Relaxed structures: HfTaSi

In HfTaSi, every Hf atom was replaced by Ti, Zr or Nb. Each began in the structure of HfTaSi, and the atoms and the lattice relaxed within its symmetry.

TiTaSi (Ima2), relaxed in PBEsol (VASP):
{"group": "Ima2", "cell": {"a": 4.973, "b": 6.105, "c": 6.091}, "sites": [["Si", "4a", 0, 0, 0.2534], ["Ta", "4b", 0.25, 0.1548, 0.9063], ["Ti", "4b", 0.25, 0.6618, 0.0903]]}

ZrTaSi (Ima2), relaxed in r2SCAN (VASP):
{"group": "Ima2", "cell": {"a": 5.176, "b": 6.379, "c": 6.374}, "sites": [["Si", "4a", 0, 0, 0.2458], ["Ta", "4b", 0.25, 0.163, 0.9121], ["Zr", "4b", 0.25, 0.6574, 0.0921]]}

NbTaSi (Ima2), relaxed in PBEsol (VASP):
{"group": "Ima2", "cell": {"a": 5.064, "b": 6.139, "c": 6.136}, "sites": [["Nb", "4b", 0.25, 0.665, 0.0865], ["Si", "4a", 0, 0, 0.2513], ["Ta", "4b", 0.25, 0.161, 0.9122]]}

NbTaSi (Ima2), held on the lattice of HfTaSi, relaxed in r2SCAN (VASP):
{"group": "Ima2", "cell": {"a": 5.126, "b": 6.335, "c": 6.325}, "sites": [["Nb", "4b", 0.25, 0.6666, 0.0851], ["Si", "4a", 0, 0, 0.251], ["Ta", "4b", 0.25, 0.163, 0.9139]]}

NbTaSi (Ima2), held on the lattice of HfTaSi, relaxed in PBEsol (VASP):
{"group": "Ima2", "cell": {"a": 5.105, "b": 6.3, "c": 6.289}, "sites": [["Nb", "4b", 0.25, 0.6662, 0.0858], ["Si", "4a", 0, 0, 0.2513], ["Ta", "4b", 0.25, 0.1618, 0.913]]}
